Computed properties of Ta4CuNiAl4 (Amm2)

Ta4CuNiAl4 was modelled from Ti2CoAl2 (Imm2; itself made from Al by substitution) by replacing 50% of the Co by Cu in an ordered pattern, then replacing Ti by Ta, then replacing Co by Ni.

Structure relaxed by r2SCAN in our DFT code. Relaxed separately: the hybrid HSE12 (our DFT code), PBEsol (our DFT code) and the machine-learned potential PET-OMat-S.

Computing times, on virtual CPUs of a shared AMD EPYC server
Method | k-points | One run
r2SCAN (our DFT code) | 7×8×7 | 1.9 min on 1 CPU
PBEsol (our DFT code) | 7×8×7 | 80 s on 1 CPU
mBEEF (VASP) | 7×8×7 | not given
r2SCAN+rVV10 (our DFT code) | 7×8×7 | 2.6 min on 2 CPUs
HSE12 (our DFT code) | 7×8×7 | 88 s on 8 CPUs
PET-OMat-S | n/a | under 1 s on 1 CPU
PBEsol+DMFT (w2dynamics) | 8×10×10 | not given
One run is the wall time to compute the 10-atom cell from scratch, at fixed geometry with those k-points, plus any analysis of its bands, orbitals and charges, which differs between methods. DMFT's k-points and times are for primitive cells, which can have fewer atoms, and one run covers its bands and all the iterations of its loop.

The properties listed below are for a state with no moment on Ni. HSE12 tends to make a metal's bands too wide and its moments too large, so a GGA is often nearer to measurement. HSE12 is a refit of the screened hybrid HSE06, with more exact exchange. The density of states is a broadened average over interpolated bands, and can be 20% or more from the value at the Fermi level itself.

The crystal is orthorhombic, Amm2 (No. 38), with a = 4.011 Å, b = 4.014 Å, c = 18.897 Å. Its sites are Al 2a (0, 0, 0.0035), 2b (1/2, 0, 0.5032), 2a (0, 0, 0.7846), 2b (1/2, 0, 0.2846); Ta 2a (0, 0, 0.6116), 2b (1/2, 0, 0.1113), 2b (1/2, 0, 0.8923), 2a (0, 0, 0.3907); Cu 2b (1/2, 0, 0.7076); Ni 2a (0, 0, 0.2105).

Property | Method and value
Formation energy (eV/atom) | r2SCAN gives −0.286, PBEsol gives −0.254, PET-OMat-S gives −0.261
Volume per atom (Å³) | r2SCAN gives 15.22, HSE12 gives 15.23, PBEsol gives 15.06, PET-OMat-S gives 15.48
Bulk modulus (GPa) | PBEsol gives 172, PET-OMat-S gives 159
Density of states at E_F (states/eV per atom) | r2SCAN gives 0.57, HSE12 gives 0.45, PBEsol gives 0.57
Shear modulus (GPa) | PBEsol gives 77, PET-OMat-S gives 68
Debye temperature from elasticity (K) | PBEsol gives 365, PET-OMat-S gives 345

It has no band gap in r2SCAN. It has none in HSE12 either. Dynamical mean-field theory (PBEsol+DMFT in w2dynamics; U = 8.5 eV and J = 0.93 eV on Ni d) describes the paramagnet at 600 K. Such results depend on U and J. The paramagnet is a Fermi liquid. It has a mass enhancement of 1.0 and no large unscreened d moment.

At 0 K, r2SCAN finds no imaginary vibration at the zone centre.